CdAg2Sn (Fm-3m)

This crystal was derived from LiAg2Sn (Fm-3m) by replacing Li by Cd.

How was it computed?
The geometry is from PBEsol (GPAW, 550 eV cutoff) under symmetry constraints. Values from the machine-learned potential PET-MAD-S 1.6 follow a separate relaxation.

Computing times, on virtual CPUs of a shared server
Method | k-points | One run
PBEsol (GPAW) | 10×10×10 | 65 s on 2 CPUs
PET-MAD-S 1.6 | n/a | under 1 s on 1 CPU
One run is the wall time to compute the 4-atom cell from scratch, at fixed geometry with those k-points, plus any analysis of its bands, orbitals and charges, which differs between methods.

A machine-learned potential finds that this structure, once disturbed, distorts and gains at least 34 meV per atom. The density of states is a broadened average over interpolated bands, and can be 20% or more from the value at the Fermi level itself. The Fermi velocity is from interpolated bands, which at times puts it 10 to 20% too low.

Where are the atoms?
The crystal is cubic, Fm-3m (No. 225), with a = 6.795 Å. Its sites are Cd 4a (0, 0, 0); Ag 8c (1/4, 1/4, 1/4); Sn 4b (0, 0, 1/2).

What does the calculation predict?
Property | PBEsol | PET-MAD-S 1.6
Formation energy (eV/atom) | 0.039 | 0.081
Volume per atom (Å³) | 19.61 | 20.14
Density of states at E_F (states/eV per atom) | 0.32 | n/a
Highest phonon at Γ (cm⁻¹) | 107 | 100
Mean Fermi velocity (10⁵ m/s) | 10.6 | n/a

It has no band gap in PBEsol.

What is known of its stability?
At 0 K, PBEsol finds it unstable against strain. In PBEsol it is unstable against its elements.